YSc3In3N7 (I4mm)

The starting structure is that of ScN (Fm-3m), with 3/7 of the Sc replaced by In and 1/7 of the Sc replaced by Y in one ordered arrangement.

How was it computed?
VASP relaxed the cell in PBE, with PBE PAW potentials (N, Sc_sv, Y_sv, In_d), a 520 eV cutoff, Gaussian smearing of 0.02 eV. A copy was also relaxed with the machine-learned potential PET-OMat-S.

Computing times, on virtual CPUs of a shared server
Method | k-points | One run
PBE (VASP) | 8×8×8 | 3.7 min on 4 CPUs
PET-OMat-S | n/a | under 1 s on 1 CPU
One run is the wall time to compute the 14-atom cell from scratch, at fixed geometry with those k-points, plus any analysis of its bands, orbitals and charges, which differs between methods.

Where are the atoms?
The crystal is tetragonal (I4mm). Its primitive cell in POSCAR format:
YSc3In3N7
1.0
2.3372 0 2.3372
2.3372 0 -2.3372
0 16.2663 2.3372
N Sc Y In
7 3 1 3
Direct
0.9295 0.0705 0.141
0.357 0.643 0.286
0.7863 0.2137 0.4274
0.2137 0.7863 0.5726
0.6413 0.3587 0.7175
0.0694 0.9306 0.8612
0.5034 0.4966 0.9933
0.0027 0.9973 0.9947
0.8558 0.1442 0.2885
0.5707 0.4293 0.8585
0.4295 0.5705 0.141
0.2859 0.7141 0.4281
0.7136 0.2864 0.5728
0.1413 0.8587 0.7175

What does the calculation predict?
Property | Method and value
Band gap (eV) | PBE gives 0.26
Formation energy (eV/atom) | PBE gives −0.893, PET-OMat-S gives −0.947
Volume per atom (Å³) | PBE gives 12.69, PET-OMat-S gives 12.68
Bulk modulus (GPa) | PET-OMat-S gives 168
Highest TO phonon at Γ (cm⁻¹) | PBE gives 634, PET-OMat-S gives 618

The PBE gap is so narrow that the bands may be crossed or inverted.

What is known of its stability?
At 0 K, PBE finds no imaginary vibration at the zone centre.